Computed properties of ScCuP2Se6 (P-31c)

ScCuP2Se6 was modelled from ScAgP2Se6 (P-31c) by replacing Ag by Cu.

VASP relaxed the cell in r2SCAN+D3(BJ), with PBE PAW potentials (P, Sc_sv, Cu, Se), a 500 eV cutoff, Gaussian smearing of 0.02 eV. That geometry also served for the hybrid HSE06+D3(BJ) (VASP).

Computing times, on virtual CPUs of a shared Intel Xeon server
Method | k-points | One run
r2SCAN+D3(BJ) (VASP) | 4×4×2 | not given
r2SCAN+D3(BJ) (GPAW) | 4×4×2 | 10 min on 8 CPUs
Hartree-Fock (VASP) | 2×2×1 | not given
HSE06+D3(BJ) (VASP) | 2×2×1 | not given
One run is the wall time to compute the 20-atom cell from scratch, at fixed geometry with those k-points, plus any analysis of its bands, orbitals and charges, which differs between methods.

A machine-learned potential finds that this structure, once disturbed, distorts and gains at least 6 meV per atom. The formation energy's elemental references include orthorhombic P.

Property | Method and value
Band gap (eV) | r2SCAN+D3(BJ) gives 0.94, HSE06+D3(BJ) gives 1.70
Formation energy (eV/atom) | r2SCAN+D3(BJ) gives −0.600
Volume per atom (Å³) | r2SCAN+D3(BJ) gives 23.04
Harmonic-mean electron mass (m_e) | r2SCAN+D3(BJ) gives 1.277

In r2SCAN+D3(BJ) the gap is indirect; the valence edge is mainly Cu d and Se p. Hartree-Fock typically makes a semiconductor's gap 5.9 eV too wide. Hartree-Fock in the program VASP disagrees on the band gap, giving 8.47 eV.

At 0 K, the machine-learned potential MACE-MPA-0+D3(BJ) finds it unstable, with imaginary vibration at the zone centre (down to 45i cm⁻¹).

The crystal is trigonal (P-31c). Its primitive cell in extended XYZ format, in Å:
20
Lattice="6.3341 0 0 -3.167 5.4855 0 0 0 13.2598" pbc="T T T"
P 0 3.657 8.837
P 3.167 1.828 4.423
P 0 3.657 11.052
P 3.167 1.828 2.207
Sc 0 0 3.315
Sc 0 0 9.945
Se 5.266 1.837 8.255
Se -2.099 3.648 5.005
Se 2.11 3.642 8.255
Se 1.057 1.844 5.005
Se 2.125 0.007 8.255
Se 1.042 5.479 5.005
Se 4.209 0.007 11.635
Se -1.042 5.479 1.625
Se 1.068 1.837 11.635
Se 2.099 3.648 1.625
Se 4.224 3.642 11.635
Se -1.057 1.844 1.625
Cu 0 3.657 3.315
Cu 3.167 1.828 9.945